Relaxed structures: RbK2Cu3As2

In RbK2Cu3As2, one As atom in 8 was replaced by P or Sn. All runs used one cell of 32 atoms, in which the atoms and the lattice relaxed.

RbK2Cu3As2 (R-3m), relaxed in vdW-DF3-opt1 (Quantum ESPRESSO):
{"group": "R-3m", "cell": {"a": 5.687, "c": 20.414}, "sites": [["As", "6c", 0, 0, 0.2487], ["Cu", "9d", 0, 0.5, 0.5], ["K", "6c", 0, 0, 0.4118], ["Rb", "3a", 0, 0, 0]]}

P substituting for As in RbK2Cu3As2 (R-3m), 1 in 8, relaxed in r2SCAN (our DFT code):
{"group": "R3m", "cell": {"a": 11.558, "c": 20.639}, "sites": [["As", "3a", 0, 0, 0.7539], ["As", "9b", 0.0005, 0.5002, 0.7552], ["As", "9b", 0.1672, 0.3345, 0.5797], ["Cu", "9b", 0.0818, 0.1635, 0.1674], ["Cu", "9b", 0.1659, 0.083, 0.8336], ["Cu", "18c", 0.0014, 0.2503, 0.5001], ["K", "3a", 0, 0, 0.408], ["K", "3a", 0, 0, 0.5884], ["K", "9b", 0.1668, 0.3336, 0.7445], ["K", "9b", 0.1682, 0.3364, 0.9227], ["P", "3a", 0, 0, 0.241], ["Rb", "3a", 0, 0, 0.9997], ["Rb", "9b", 0.1669, 0.3337, 0.333]]}

P substituting for As in RbK2Cu3As2 (R-3m), 1 in 8, relaxed in PBEsol (our DFT code):
{"group": "R3m", "cell": {"a": 11.415, "c": 20.491}, "sites": [["As", "3a", 0, 0, 0.7529], ["As", "9b", 0.0003, 0.5001, 0.7538], ["As", "9b", 0.1671, 0.3342, 0.5808], ["Cu", "9b", 0.0823, 0.1646, 0.1675], ["Cu", "9b", 0.166, 0.083, 0.8337], ["Cu", "18c", 0.0009, 0.2501, 0.5002], ["K", "3a", 0, 0, 0.4083], ["K", "3a", 0, 0, 0.588], ["K", "9b", 0.1668, 0.3336, 0.745], ["K", "9b", 0.1683, 0.3366, 0.9223], ["P", "3a", 0, 0, 0.2417], ["Rb", "3a", 0, 0, 0.9998], ["Rb", "9b", 0.1669, 0.3338, 0.333]]}

P substituting for As in RbK2Cu3As2 (R-3m), 1 in 8, relaxed in vdW-DF3-opt1 (Quantum ESPRESSO):
{"group": "R3m", "cell": {"a": 11.355, "c": 20.346}, "sites": [["As", "3a", 0, 0, 0.7508], ["As", "9b", 0.0002, 0.5001, 0.7519], ["As", "9b", 0.1672, 0.3344, 0.5828], ["Cu", "9b", 0.0824, 0.1648, 0.1676], ["Cu", "9b", 0.1658, 0.0829, 0.8337], ["Cu", "18c", 0.001, 0.2501, 0.5001], ["K", "3a", 0, 0, 0.4083], ["K", "3a", 0, 0, 0.5874], ["K", "9b", 0.1668, 0.3335, 0.7456], ["K", "9b", 0.1683, 0.3366, 0.9219], ["P", "3a", 0, 0, 0.2434], ["Rb", "3a", 0, 0, 0], ["Rb", "9b", 0.1668, 0.3336, 0.333]]}

P substituting for As in RbK2Cu3As2 (R-3m), 1 in 8, relaxed in r2SCAN+D3(BJ)-ATM (our DFT code):
{"group": "R3m", "cell": {"a": 11.437, "c": 20.531}, "sites": [["As", "3a", 0, 0, 0.7529], ["As", "9b", 0.0002, 0.5001, 0.7541], ["As", "9b", 0.1672, 0.3344, 0.5807], ["Cu", "9b", 0.0821, 0.1642, 0.1675], ["Cu", "9b", 0.1659, 0.0829, 0.8336], ["Cu", "18c", 0.0012, 0.2502, 0.5001], ["K", "3a", 0, 0, 0.4075], ["K", "3a", 0, 0, 0.5886], ["K", "9b", 0.1668, 0.3336, 0.7444], ["K", "9b", 0.1683, 0.3365, 0.923], ["P", "3a", 0, 0, 0.2418], ["Rb", "3a", 0, 0, 0.9999], ["Rb", "9b", 0.1668, 0.3337, 0.333]]}

Sn substituting for As in RbK2Cu3As2 (R-3m), 1 in 8, spin-polarized, relaxed in r2SCAN (our DFT code):
{"group": "R3m", "cell": {"a": 11.672, "c": 20.873}, "sites": [["As", "3a", 0, 0, 0.7573], ["As", "9b", 0.0015, 0.5008, 0.7549], ["As", "9b", 0.0036, 0.5018, 0.244], ["Cu", "9b", 0.0753, 0.1506, 0.1586], ["Cu", "9b", 0.1706, 0.0853, 0.8328], ["Cu", "18c", 0.0835, 0.4143, 0.1668], ["K", "3a", 0, 0, 0.4208], ["K", "3a", 0, 0, 0.5915], ["K", "9b", 0.0012, 0.5006, 0.4103], ["K", "9b", 0.0087, 0.5043, 0.5886], ["Rb", "3a", 0, 0, 0.9981], ["Rb", "9b", 0.1677, 0.3355, 0.3359], ["Sn", "3a", 0, 0, 0.2562]]}

Sn substituting for As in RbK2Cu3As2 (R-3m), 1 in 8, spin-polarized, relaxed in PBEsol (our DFT code):
{"group": "R3m", "cell": {"a": 11.519, "c": 20.704}, "sites": [["As", "3a", 0, 0, 0.7556], ["As", "9b", 0.0026, 0.5013, 0.2455], ["As", "9b", 0.1667, 0.3334, 0.0871], ["Cu", "9b", 0.0763, 0.1527, 0.1592], ["Cu", "9b", 0.1697, 0.0848, 0.8329], ["Cu", "18c", 0.0833, 0.4151, 0.1667], ["K", "3a", 0, 0, 0.4204], ["K", "3a", 0, 0, 0.5907], ["K", "9b", 0.0009, 0.5004, 0.4108], ["K", "9b", 0.0083, 0.5041, 0.5878], ["Rb", "3a", 0, 0, 0.9985], ["Rb", "9b", 0.1677, 0.3354, 0.3358], ["Sn", "3a", 0, 0, 0.2572]]}

Sn substituting for As in RbK2Cu3As2 (R-3m), 1 in 8, spin-polarized, relaxed in r2SCAN+D3(BJ)-ATM (our DFT code):
{"group": "R3m", "cell": {"a": 11.544, "c": 20.758}, "sites": [["As", "3a", 0, 0, 0.756], ["As", "9b", 0.0008, 0.5004, 0.7535], ["As", "9b", 0.0035, 0.5017, 0.245], ["Cu", "9b", 0.0761, 0.1523, 0.159], ["Cu", "9b", 0.1703, 0.0852, 0.8328], ["Cu", "18c", 0.0834, 0.4137, 0.1669], ["K", "3a", 0, 0, 0.4209], ["K", "3a", 0, 0, 0.5916], ["K", "9b", 0.0011, 0.5005, 0.4099], ["K", "9b", 0.0088, 0.5044, 0.5888], ["Rb", "3a", 0, 0, 0.9982], ["Rb", "9b", 0.168, 0.3361, 0.336], ["Sn", "3a", 0, 0, 0.2568]]}
